Computed properties of Sc2Co5IrB4 (Cmmm)

This crystal was built from ScIr3B2 (P6/mmm) by replacing 83.3% of the Ir by Co in an ordered pattern.

Method
Structure relaxed by r2SCAN in our DFT code. Relaxed separately: the hybrid HSE06 (our DFT code) and PBEsol (our DFT code).

Computing times, on virtual CPUs of a shared AMD EPYC server
Method | k-points | One run
r2SCAN (our DFT code) | 6×6×5 | 73 s on 1 CPU
PBEsol (our DFT code) | 6×6×5 | 38 s on 1 CPU
LAK (VASP) | 6×6×5 | not given
HSE03 (our DFT code) | 6×6×5 | 82 s on 4 CPUs
HSE06 (our DFT code) | 6×6×5 | 75 s on 4 CPUs
RPA@r2SCAN (VASP) | n/a | not given
One run is the wall time to compute the 12-atom cell from scratch, at fixed geometry with those k-points, plus any analysis of its bands, orbitals and charges, which differs between methods. The RPA's time for a cell covers about twenty starts of its program, on the primitive cell and several k-meshes, which count as one run.

The properties listed below are for a state with no moment on Co. HSE06 tends to make a metal's bands too wide and its moments too large, so a GGA is often nearer to measurement. The density of states is a broadened average over interpolated bands, and can be 20% or more from the value at the Fermi level itself.

Structure
The crystal is orthorhombic (Cmmm). Its primitive cell in POSCAR format:
Sc2Co5IrB4
1.0
5.0027 0.0532 0
-2.4552 4.2526 0
0 0 5.9056
B Sc Co Ir
4 2 5 1
Direct
0.3496 0.6748 0.0064
0.3496 0.6748 0.4936
0.6504 0.3252 0.0064
0.6504 0.3252 0.4936
0 0 0.0024
0 0 0.4976
0.5 0 0.25
0.5 0 0.75
0.5 0.5 0.25
0.5 0.5 0.75
0 0.5 0.25
0 0.5 0.75

Properties
Property | Method and value
Formation energy (eV/atom) | r2SCAN gives −0.509, HSE06 gives −0.396, PBEsol gives −0.615
Volume per atom (Å³) | r2SCAN gives 10.53, HSE06 gives 10.44, PBEsol gives 10.42
Bulk modulus (GPa) | HSE06 gives 247, PBEsol gives 247
Density of states within 0.4 eV of E_F (states/eV per atom) | r2SCAN gives 0.49, HSE06 gives 0.22, PBEsol gives 0.56
Shear modulus (GPa) | HSE06 gives 155, PBEsol gives 133
Debye temperature from elasticity (K) | HSE06 gives 655, PBEsol gives 610

It has no band gap in r2SCAN, and the states at the Fermi level are mainly Co d. It has none in HSE03 or HSE06 either.

Stability
At 0 K, r2SCAN finds it unstable, with imaginary vibration at the zone centre (down to 49i cm⁻¹), though HSE06 finds no imaginary vibration at the zone centre. The RPA's numerical error is about 5 meV per atom in a crystal with a clear gap and 15 in one without, or at times three times that, so it doesn't resolve smaller differences. Its formation energies count from magnetic elements whose own energies can be 0.1 to 0.2 eV per atom off. In RPA@r2SCAN (VASP), at the r2SCAN geometry, this crystal's formation energy from the elements is −0.466 eV/atom.